Relaxed structures: MnAl2O4

One point defect at a time was put into MnAl2O4: O vacancy; Al vacancy; Mn vacancy. The perfect cell has 28 atoms. Its lattice was held, and the atoms relaxed.

A neutral O vacancy in MnAl2O4 (Fd-3m), 28-atom cell, spin-polarized, relaxed in r2SCAN (VASP):
27
Lattice="-4.0947 0 4.0947 -4.0947 0 -4.0947 0 -8.1894 0" pbc="T T T"
O -3.208 -5.019 -3.208
Al -5.107 -5.154 -3.051
Al -3.097 -3.078 -3.097
O -2.966 -1.158 -2.966
O -5.247 -7.051 -2.911
Mn -1.863 -5.96 -1.863
O -7.005 -7.051 -1.152
O -2.98 -2.927 -1.189
O -1.174 -1.173 -1.174
O -5.24 -5.244 -1.145
Al -1.064 -3.081 -1.064
Al -5.097 -7.154 -1.002
Al -7.146 -5.154 -1.013
Al -3.082 -1.004 -1.046
O -3.173 -7.272 -0.899
O -4.99 -0.875 -0.895
Mn -0.028 -8.168 -0.028
Mn -4.064 -4.109 0.031
O -0.924 -3.253 0.84
O -4.994 -7.272 0.922
O -3.212 -0.896 0.882
Al -3.066 -7.179 1.029
Al -5.141 -1.004 1.013
O -5.284 -2.927 1.114
O -2.921 -5.276 1.174
Mn -2.05 -2.064 2.045
O -3.255 -3.253 3.171

A neutral O vacancy in MnAl2O4 (Fd-3m), 28-atom cell, spin-polarized, relaxed in PBEsol (VASP):
27
Lattice="-4.0921 0 4.0921 -4.0921 0 -4.0921 0 -8.1842 0" pbc="T T T"
O -3.194 -5.02 -3.194
Al -5.103 -5.15 -3.056
Al -3.095 -3.075 -3.095
O -2.971 -1.148 -2.971
O -5.237 -7.053 -2.912
Mn -1.862 -5.961 -1.862
O -2.985 -2.931 -1.182
O -1.169 -1.171 -1.169
O -7.004 -7.053 -1.145
O -5.234 -5.236 -1.142
Al -1.064 -3.09 -1.064
Al -5.092 -7.147 -1
Al -7.148 -5.15 -1.011
Al -3.08 -1.004 -1.046
O -3.162 -7.259 -0.903
O -4.992 -0.878 -0.9
Mn -0.036 -8.161 -0.036
Mn -4.062 -4.113 0.03
O -0.927 -3.244 0.847
O -4.995 -7.259 0.93
O -3.206 -0.899 0.886
Al -3.063 -7.175 1.029
Al -5.138 -1.004 1.012
O -5.274 -2.931 1.107
O -2.924 -5.268 1.168
Mn -2.052 -2.059 2.04
O -3.245 -3.244 3.165

A neutral Al vacancy in MnAl2O4 (Fd-3m), 28-atom cell, spin-polarized, relaxed in PBEsol (VASP):
27
Lattice="-4.0921 0 4.0921 -4.0921 0 -4.0921 0 -8.1842 0" pbc="T T T"
Al -3.082 -3.071 -3.063
O -2.965 -2.941 -1.127
Al -5.109 -7.159 -1.036
O -5.253 -5.307 -0.964
Al -1.029 -3.071 -1.01
Al -3.069 -1.023 -1.023
O -3.173 -7.29 -0.919
O -4.991 -0.966 -0.888
Mn -0.03 -8.146 0.03
Mn -4.099 -4.21 0.007
O -0.838 -2.866 0.838
O -5.006 -7.326 0.913
O -7.1 -4.923 0.884
O -3.204 -0.966 0.899
Al -3.056 -7.159 1.017
Al -5.116 -1.023 1.023
O -5.225 -2.904 1.133
O -7.027 -1.081 1.148
O -1.208 -7.366 1.208
O -3.128 -5.307 1.161
Mn -6.132 -6.02 2.04
Mn -2.015 -2.084 2.015
O -5.24 -1.081 2.935
O -2.972 -7.113 2.972
O -4.976 -4.923 3.008
Al -3.069 -5.115 3.069
O -3.165 -3.116 3.165

A neutral Mn vacancy in MnAl2O4 (Fd-3m), 28-atom cell, spin-polarized, relaxed in PBEsol (VASP):
{"group": "P-4m2", "cell": {"a": 5.787, "c": 8.184}, "sites": [["Al", "4j", 0, 0.2615, 0.6219], ["Al", "4k", 0.2536, 0.5, 0.8723], ["Mn", "1a", 0, 0, 0], ["Mn", "2g", 0, 0.5, 0.2532], ["O", "4j", 0, 0.2169, 0.3861], ["O", "4j", 0, 0.2765, 0.8804], ["O", "4k", 0.213, 0.5, 0.6512], ["O", "4k", 0.2779, 0.5, 0.1099]]}
